Pt4Al2P3I3 (P3m1)

Pt4Al2P3I3 was built from Pt4Tl2P3I3 (P3m1; itself made from Pt2TlTe3 by substitution) by replacing Tl by Al.

Method
Structure relaxed by PBEsol in the program VASP. Relaxed separately: the machine-learned potential PET-OMAD-S.

Computing times, on virtual CPUs of a shared server
Method | k-points | One run
PBEsol (VASP) | 5×5×6 | 3.8 min on 1 CPU
r2SCAN (VASP) | 5×5×6 | 4 min on 2 CPUs
PET-OMAD-S | n/a | under 1 s on 1 CPU
One run is the wall time to compute the 12-atom cell from scratch, at fixed geometry with those k-points, plus any analysis of its bands, orbitals and charges, which differs between methods.

An atom moved by 1.4 Å as the cell relaxed, so its bonds may not be those that it was built with. The density of states is a broadened average over interpolated bands, and can be 20% or more from the value at the Fermi level itself. The formation energy's elemental references include the I2 molecule and orthorhombic P.

Structure
The crystal is trigonal (P3m1). Its primitive cell in fractional coordinates:
a, b, c = 7.235, 7.235, 5.422 Å; α, β, γ = 90°, 90°, 120°
P 0.9642 0.4821 0.7415
P 0.5179 0.4821 0.7415
P 0.5179 0.0358 0.7415
I 0.1666 0.8334 0.2903
I 0.1666 0.3333 0.2903
I 0.6667 0.8334 0.2903
Pt 0.3333 0.6667 0.6625
Pt 0.3756 0.1878 0.0021
Pt 0.8122 0.6244 0.0021
Pt 0.8122 0.1878 0.0021
Al 0 0 0.8193
Al 0.6667 0.3333 0.4169

Stability
At 0 K, PET-OMAD-S finds no imaginary vibration in a supercell of 24 atoms.

Properties
Property | Method and value
Formation energy (eV/atom) | PBEsol gives −0.369, PET-OMAD-S gives −0.349
Volume per atom (Å³) | PBEsol gives 20.48, PET-OMAD-S gives 20.60
Bulk modulus (GPa) | PET-OMAD-S gives 76
Density of states within 0.4 eV of E_F (states/eV per atom) | PBEsol gives 0.35

It has no band gap in PBEsol.